Relaxed structures: SnScSbTe4

One point defect at a time was put into a sheet of SnScSbTe4: Te vacancy (next to 3 Sb); Sn-on-Sb antisite. The perfect cell has 28 atoms. Its lattice was held, and the atoms relaxed.

A neutral Te vacancy (next to 3 Sb) in a sheet of SnScSbTe4, 28-atom cell, relaxed in LDA (GPAW):
27
Lattice="8.3914 0 0 -4.1957 7.2672 0 0 0 23.9046" pbc="T T F"
Te 0 0 6.826
Te 4.196 0 6.79
Te -2.098 3.634 6.79
Te 2.098 3.634 6.79
Sc 0 2.442 8.217
Sc 4.196 2.422 8.195
Sc -2.081 6.046 8.217
Sc 2.081 6.046 8.217
Te 2.105 1.215 10.003
Te 6.286 1.215 10.003
Te 0 4.845 10.019
Te 4.196 4.836 10.003
Sn 0 0 11.955
Sn 4.196 0.045 11.981
Sn 2.136 3.611 11.981
Sn 6.255 3.611 11.981
Te 0 2.42 13.784
Te -2.1 6.057 13.784
Te 2.1 6.057 13.784
Te 4.196 2.422 13.909
Sb 1.952 1.127 15.832
Sb 6.44 1.127 15.832
Sb 0 4.845 15.792
Sb 4.196 5.014 15.832
Te 4.196 0.036 17.362
Te 2.129 3.616 17.362
Te 6.262 3.616 17.362

A neutral Sn-on-Sb antisite in a sheet of SnScSbTe4, 28-atom cell, relaxed in LDA (GPAW):
28
Lattice="8.3914 0 0 -4.1957 7.2672 0 0 0 23.9046" pbc="T T F"
Te 0.004 0.002 6.796
Te 4.192 0.002 6.796
Te -2.098 3.634 6.796
Te 2.098 3.629 6.796
Sc -0.002 2.423 8.213
Sc 4.197 2.423 8.213
Sc -2.098 6.054 8.213
Sc 2.098 6.056 8.211
Te 2.098 1.211 9.993
Te 6.294 1.202 9.979
Te 0.008 4.849 9.979
Te 4.188 4.849 9.979
Sn 0.009 0.005 11.983
Sn 4.187 0.005 11.983
Sn -2.098 3.634 11.973
Sn 2.098 3.624 11.983
Te -0.011 2.429 13.773
Te 4.207 2.429 13.773
Te -2.098 6.043 13.773
Te 2.098 6.056 13.796
Sn 2.098 1.211 15.769
Sb 6.294 1.193 15.824
Sb 0.016 4.854 15.824
Sb 4.18 4.854 15.824
Te -2.098 3.634 17.446
Te 2.098 3.653 17.454
Te 0.017 7.257 17.454
Te 4.179 7.257 17.454
